Relaxed structures: AcBr2I

One point defect at a time was put into AcBr2I: Br vacancy; Br-on-I antisite; Br interstitial. The perfect cell has 24 atoms. Its lattice was held, and the atoms relaxed.

AcBr2I (Cmcm), relaxed in r2SCAN+D3(BJ):
{"group": "Cmcm", "cell": {"a": 4.769, "b": 12.134, "c": 9.425}, "sites": [["Ac", "4c", 0, 0.2612, 0.25], ["Br", "8f", 0, 0.1485, 0.5599], ["I", "4c", 0, 0.441, 0.75]]}

AcBr2I (Cmcm), relaxed in rVV10:
{"group": "Cmcm", "cell": {"a": 4.805, "b": 12.174, "c": 9.472}, "sites": [["Ac", "4c", 0, 0.262, 0.25], ["Br", "8f", 0, 0.1465, 0.5589], ["I", "4c", 0, 0.4414, 0.75]]}

A neutral Br vacancy in AcBr2I (Cmcm), 24-atom cell, spin-polarized, relaxed in r2SCAN+D3(BJ):
23
Lattice="7.1534 -6.0669 0 -7.1534 -6.0669 0 0 0 -9.4248" pbc="T T T"
Br -2.369 -7.855 -8.866
Br 2.384 -7.862 -8.857
Br -0.015 -1.788 -8.866
Ac -0.004 -8.971 -7.06
I -4.769 -5.345 -7.075
Ac -2.381 -2.904 -7.06
Ac 2.384 -2.895 -7.127
I 0.034 -5.356 -6.967
I 4.735 -5.356 -6.967
Br -2.47 -7.938 -5.266
Br 2.384 -7.869 -5.282
Br 0.086 -1.871 -5.266
Br 0.008 -10.318 -4.14
Br -2.392 -4.251 -4.14
Ac -2.423 -9.231 -2.369
I -4.769 -6.777 -2.357
I 0.027 -6.74 -2.434
I 4.742 -6.74 -2.434
Ac 0.039 -3.164 -2.369
Ac 2.384 -9.224 -2.342
Br -0.019 -10.32 -0.555
Br -2.365 -4.253 -0.555
Br 2.384 -4.29 -0.588

A neutral Br vacancy in AcBr2I (Cmcm), 24-atom cell, spin-polarized, relaxed in rVV10:
23
Lattice="7.207 -6.0871 0 -7.207 -6.0871 0 0 0 -9.4716" pbc="T T T"
Br -2.38 -7.856 -8.92
Br 2.402 -7.862 -8.91
Br -0.022 -1.769 -8.92
Ac 2.402 -2.901 -7.167
Ac -0.003 -8.992 -7.093
I -4.805 -5.37 -7.108
Ac -2.399 -2.904 -7.093
I 0.032 -5.379 -6.998
I 4.772 -5.379 -6.998
Br -2.487 -7.948 -5.282
Br 2.402 -7.863 -5.295
Br 0.085 -1.861 -5.282
Br 0.014 -10.381 -4.168
Br -2.416 -4.294 -4.168
I 0.029 -6.753 -2.453
I 4.776 -6.753 -2.453
Ac -2.42 -9.264 -2.373
Ac 2.402 -9.263 -2.354
I -4.805 -6.807 -2.378
Ac 0.018 -3.177 -2.373
Br 2.402 -4.327 -0.602
Br -0.013 -10.384 -0.547
Br -2.389 -4.297 -0.547

A neutral Br-on-I antisite in AcBr2I (Cmcm), 24-atom cell, relaxed in r2SCAN+D3(BJ):
{"group": "Amm2", "cell": {"a": 9.425, "b": 14.307, "c": 12.134}, "sites": [["Ac", "2a", 0, 0, 0.5948], ["Ac", "2b", 0.5, 0, 0.0716], ["Ac", "4d", 0, 0.1667, 0.0939], ["Ac", "4e", 0.5, 0.1639, 0.5777], ["Br", "2b", 0.5, 0, 0.7597], ["Br", "4c", 0.1898, 0, 0.1843], ["Br", "4c", 0.3092, 0, 0.482], ["Br", "8f", 0.1901, 0.1663, 0.6861], ["Br", "8f", 0.3116, 0.1667, 0.9814], ["I", "2a", 0, 0, 0.8926], ["I", "4d", 0, 0.1666, 0.3928], ["I", "4e", 0.5, 0.1655, 0.2749]]}

A neutral Br-on-I antisite in AcBr2I (Cmcm), 24-atom cell, relaxed in rVV10:
{"group": "Amm2", "cell": {"a": 9.472, "b": 14.414, "c": 12.174}, "sites": [["Ac", "2a", 0, 0, 0.5956], ["Ac", "2b", 0.5, 0, 0.0677], ["Ac", "4d", 0, 0.1667, 0.0947], ["Ac", "4e", 0.5, 0.1641, 0.5777], ["Br", "2b", 0.5, 0, 0.7634], ["Br", "4c", 0.1913, 0, 0.1854], ["Br", "4c", 0.3087, 0, 0.4808], ["Br", "8f", 0.191, 0.1664, 0.6884], ["Br", "8f", 0.3106, 0.1675, 0.979], ["I", "2a", 0, 0, 0.8921], ["I", "4d", 0, 0.1662, 0.3922], ["I", "4e", 0.5, 0.1647, 0.2749]]}

A neutral Br interstitial in AcBr2I (Cmcm), 24-atom cell, relaxed in r2SCAN+D3(BJ):
25
Lattice="7.1534 -6.0669 0 -7.1534 -6.0669 0 0 0 -9.4248" pbc="T T T"
Br -2.384 -7.971 -8.904
Br 2.285 -7.846 -8.819
Br 0.1 -1.779 -8.819
I 4.769 -5.462 -7.481
Ac 0.019 -9.016 -7.104
I -4.682 -5.354 -7.083
I -0.087 -5.354 -7.083
Ac -2.384 -2.867 -7.057
Ac 2.365 -2.949 -7.104
Br 2.3 -7.828 -5.378
Br 0.085 -1.761 -5.378
Br -2.384 -8.006 -5.33
Br 4.769 -5.908 -4.422
Br 0.275 -10.235 -4.141
Br 2.11 -4.168 -4.141
Br -2.384 -4.064 -4.106
Ac -2.384 -9.351 -2.482
I -4.67 -6.768 -2.384
I -0.099 -6.768 -2.384
Ac 2.393 -9.065 -2.329
Ac -0.008 -2.998 -2.329
I 4.769 -6.628 -1.538
Br 0.111 -10.301 -0.609
Br -2.384 -4.192 -0.554
Br 2.273 -4.234 -0.609

A neutral Br interstitial in AcBr2I (Cmcm), 24-atom cell, relaxed in rVV10:
25
Lattice="7.207 -6.0871 0 -7.207 -6.0871 0 0 0 -9.4716" pbc="T T T"
Br -2.402 -7.957 -8.96
Br 2.304 -7.859 -8.864
Br 0.099 -1.772 -8.864
I 4.805 -5.469 -7.544
Ac 0.011 -9.029 -7.135
I -4.731 -5.385 -7.119
I -0.074 -5.385 -7.119
Ac -2.402 -2.885 -7.087
Ac 2.391 -2.942 -7.135
Br 2.325 -7.841 -5.388
Br 0.078 -1.754 -5.388
Br -2.402 -7.977 -5.345
Br 4.805 -5.91 -4.464
Br 0.279 -10.281 -4.17
Br 2.123 -4.194 -4.17
Br -2.402 -4.135 -4.136
Ac -2.402 -9.365 -2.493
I -4.721 -6.775 -2.392
I -0.084 -6.775 -2.392
Ac 2.421 -9.119 -2.339
Ac -0.019 -3.032 -2.339
I 4.805 -6.666 -1.551
Br 0.105 -10.35 -0.608
Br 2.297 -4.262 -0.608
Br -2.402 -4.251 -0.542
